NaCoCl3 (Cmc21)

This crystal was modelled from AgCoCl3 (Cmc21) by replacing Ag by Na.

How was it computed?
Structure relaxed by r2SCAN+D3(BJ) in the program VASP. Also run on that structure: the hybrid HSE06+D3(BJ) (VASP). Relaxed separately: rev-vdW-DF2 (VASP).

Computing times, on virtual CPUs of a shared Intel Xeon server
Method | k-points | One run
r2SCAN+D3(BJ) (VASP) | 8×5×8 | not given
rev-vdW-DF2 (VASP) | 8×5×8 | not given
HSE06+D3(BJ) (VASP) | 4×3×4 | not given
PBEsol+DMFT (w2dynamics) | 10×6×10 | 16 min on 8 CPUs
One run is the wall time to compute the 10-atom cell from scratch, at fixed geometry with those k-points, plus any analysis of its bands, orbitals and charges, which differs between methods. DMFT's k-points and times are for primitive cells, which can have fewer atoms, and one run covers its bands and all the iterations of its loop.

The spins were started parallel, and another order may lie lower.

Where are the atoms?
data_NaCoCl3
_symmetry_space_group_name_H-M 'Cmc21'
_symmetry_Int_Tables_number 36
_cell_length_a 3.81
_cell_length_b 19.613
_cell_length_c 6.378
_cell_angle_alpha 90
_cell_angle_beta 90
_cell_angle_gamma 90
loop_
_atom_site_label
_atom_site_fract_x
_atom_site_fract_y
_atom_site_fract_z
Cl1 0 0.0565 0.3342
Cl2 0 0.7113 0.3132
Cl3 0 0.3956 0.311
Co1 0 0.6071 0.4647
Na1 0 0.1694 0.0295

Na has 6 Cl at 2.68 to 2.95 Å; Co has 4 Cl at 2.21 to 2.30 Å.

What does the calculation predict?
Property | r2SCAN+D3(BJ) | HSE06+D3(BJ) | rev-vdW-DF2
Band gap (eV) | 1.62 | 4.20 | 0.42
Formation energy (eV/atom) | −1.458 | n/a | −1.164
Spin moment per atom (μB) | 0.60 | 0.60 | 0.60
Volume per atom (Å³) | 23.83 | n/a | 24.04
Harmonic-mean electron mass (m_e) | 3.620 | n/a | n/a
Harmonic-mean hole mass (m_e) | 4.01 | n/a | 3.23

In r2SCAN+D3(BJ) the valence edge is mainly Co d; the conduction edge is mainly Co d. Dynamical mean-field theory (PBEsol+DMFT in w2dynamics; U = 8.1 eV and J = 0.88 eV on Co d; a static U of 4 eV on Cl p) describes the paramagnet at 600 K. Such results depend on U and J, and a gap is typically 0.6 eV off. The paramagnet is an insulator, whose states are 85% Co d just below the gap and 93% just above. It has a gap of about 4.6 eV and unscreened d moments of up to 2.9 μB.